Relaxed structures: CaWO4

The crystal structure of CaWO4 was changed from I41/a to I41/amd or P2/c. The composition was held, and the atoms and the lattice relaxed within each structure's symmetry.

CaWO4 (I41/amd), relaxed in r2SCAN (VASP):
{"group": "I4_1/amd", "origin": 2, "cell": {"a": 7.391, "c": 6.666}, "sites": [["Ca", "4b", 0, 0.25, 0.375], ["O", "16h", 0, 0.0598, 0.7096], ["W", "4a", 0, 0.25, 0.875]]}

CaWO4 (P2/c), relaxed in r2SCAN (VASP):
{"group": "P2/c", "cell": {"a": 5.183, "b": 5.739, "c": 5.202, "beta": 94.23}, "sites": [["Ca", "2e", 0, 0.2163, 0.75], ["O", "4g", 0.2627, 0.1175, 0.1154], ["O", "4g", 0.2926, 0.4152, 0.5226], ["W", "2f", 0.5, 0.3183, 0.25]]}
